Computed properties of YPtBi (P42/mmc)

This crystal was modelled from HoPtBi (F-43m) by rearranging the Ho and Bi atoms into a pattern of space group P42/mmc, then replacing Ho by Y.

Method
Structure relaxed by PBEsol in the program VASP. Relaxed separately: the machine-learned potential SevenNet-0.

Computing times, on virtual CPUs of a shared server
Method | k-points | One run
PBEsol (VASP) | 8×8×5 | 80 s on 4 CPUs
SevenNet-0 | n/a | under 1 s on 1 CPU
One run is the wall time to compute the 6-atom cell from scratch, at fixed geometry with those k-points, plus any analysis of its bands, orbitals and charges, which differs between methods.

The density of states is a broadened average over interpolated bands, and can be 20% or more from the value at the Fermi level itself.

Structure
{"space_group": "P42/mmc (No. 131)", "abc_angstrom": [4.621, 4.621, 7.136], "angles": [90, 90, 90], "sites": [["Y", "2e", 0, 0, 0.25], ["Bi", "2f", 0.5, 0.5, 0.25], ["Pt", "2d", 0.5, 0, 0]]}

Properties
Method | Formation energy (eV/atom) | Volume per atom (Å³) | Bulk modulus (GPa) | Density of states at E_F (states/eV per atom)
PBEsol | −0.718 | 25.40 | n/a | 0.52
SevenNet-0 | −0.842 | 26.18 | 92 | n/a

It has no band gap in PBEsol.

Experiment
A sample of this composition has been made, with a cell that fits F-43m (Hosen et al., 2020).

Stability
At 0 K, SevenNet-0 finds no imaginary vibration in a supercell of 48 atoms.